Relaxed structures: GeSiO4

In GeSiO4, a fraction x of the Ge atoms was replaced by Sn. Every composition used one cell of 12 atoms with 2 of these sites, and the atoms and the lattice relaxed.

SnGeSi2O8 (P1), relaxed in r2SCAN (VASP):
12
Lattice="-5.175 0.0027 -0.0444 -0.0039 7.3016 0.0125 0.1758 -0.009 -5.2103" pbc="T T T"
Sn 0.128 4.585 -5.056
O -2.09 7.138 -3.956
O -4.706 4.177 -3.224
O -3.977 1.337 -2.975
O -1.48 2.196 -2.908
Si -2.431 0.887 -2.795
Ge -5.03 2.626 -2.479
O -2.177 0.194 -1.362
O -4.848 2.895 -0.764
O -1.884 5.055 -0.277
O -4.231 6.204 -0.315
Si -2.642 6.49 -0.176

SnGeSi2O8 (P1), relaxed in PBEsol (VASP):
12
Lattice="-5.1947 0.0014 -0.0453 -0.002 7.3347 0.012 0.1756 -0.0087 -5.2086" pbc="T T T"
Sn 0.13 4.606 -5.069
O -2.104 7.134 -3.918
O -4.728 4.2 -3.231
O -3.992 1.347 -2.988
O -1.48 2.202 -2.925
Si -2.441 0.893 -2.781
Ge -5.049 2.639 -2.492
O -2.19 0.23 -1.323
O -4.861 2.905 -0.772
O -1.886 5.076 -0.297
O -4.246 6.227 -0.329
Si -2.649 6.514 -0.163

SnSiO4 (Pc), relaxed in r2SCAN (VASP):
{"group": "Pc", "cell": {"a": 5.338, "b": 7.632, "c": 5.167, "beta": 90.66}, "sites": [["O", "2a", 0.3393, 0.2924, 0.5677], ["O", "2a", 0.426, 0.029, 0.2571], ["O", "2a", 0.7928, 0.1564, 0.5634], ["O", "2a", 0.947, 0.4082, 0.1042], ["Si", "2a", 0.4968, 0.1121, 0.5366], ["Sn", "2a", 0.998, 0.3549, 0.471]]}

SnSiO4 (Pc), relaxed in PBEsol (VASP):
{"group": "Pc", "cell": {"a": 5.339, "b": 7.661, "c": 5.168, "beta": 90.68}, "sites": [["O", "2a", 0.3401, 0.2934, 0.5697], ["O", "2a", 0.4256, 0.0323, 0.2513], ["O", "2a", 0.7945, 0.1558, 0.5658], ["O", "2a", 0.9454, 0.4077, 0.1053], ["Si", "2a", 0.4968, 0.1124, 0.5344], ["Sn", "2a", 0.9976, 0.3555, 0.4736]]}
